Trigonal Sr2RhGa6 from first principles

The starting structure is a calculated one from the Alexandria database (agm003506741).

GPAW relaxed the cell in PBEsol, with GPAW's PBE PAW data sets, plane waves to 500 eV, Gaussian smearing of 0.1 eV. A copy was also relaxed with the machine-learned potential PET-MAD-S 1.6.

Computing times, on virtual CPUs of a shared AMD EPYC server
Method | k-points | One run
PBEsol (GPAW) | 6×6×5 | 1.9 min on 2 CPUs
r2SCAN (VASP) | 6×6×5 | not given
TM (VASP) | 6×6×5 | not given
PET-MAD-S 1.6 | n/a | under 1 s on 1 CPU
PBEsol+DMFT (w2dynamics) | 6×6×6 | not given
One run is the wall time to compute the 9-atom cell from scratch, at fixed geometry with those k-points, plus any analysis of its bands, orbitals and charges, which differs between methods. DMFT's k-points and times are for primitive cells, which can have fewer atoms, and one run covers its bands and all the iterations of its loop.

PBEsol: This metal's shear constants change too much with the k-mesh or smearing to give. The density of states is a broadened average over interpolated bands, and can be 20% or more from the value at the Fermi level itself.

The crystal is trigonal, P-3m1 (No. 164), with a = 5.996 Å, c = 5.771 Å. Its sites are Ga 6i (0.3386, 0.1693, 0.323); Sr 2d (1/3, 2/3, 0.164); Rh 1a (0, 0, 0).

At 0 K, PBEsol finds no imaginary vibration at the zone centre, though PET-MAD-S 1.6 finds almost no stiffness against one strain.

Property | Method and value
Formation energy (eV/atom) | PBEsol gives −0.486, PET-MAD-S 1.6 gives −0.521
Volume per atom (Å³) | PBEsol gives 19.97, PET-MAD-S 1.6 gives 20.41
Bulk modulus (GPa) | PBEsol gives 63
Density of states at E_F (states/eV per atom) | PBEsol gives 0.46
Highest phonon at Γ (cm⁻¹) | PBEsol gives 209, PET-MAD-S 1.6 gives 198

It has no band gap in PBEsol, and the states at the Fermi level are mainly Ga p and Rh d. Dynamical mean-field theory (PBEsol+DMFT in w2dynamics; U = 4.5 eV and J = 0.67 eV on Rh d) describes the paramagnet at 600 K. Such results depend on U and J. The paramagnet is a Fermi liquid. It has a mass enhancement of 1.0 and no large unscreened d moment.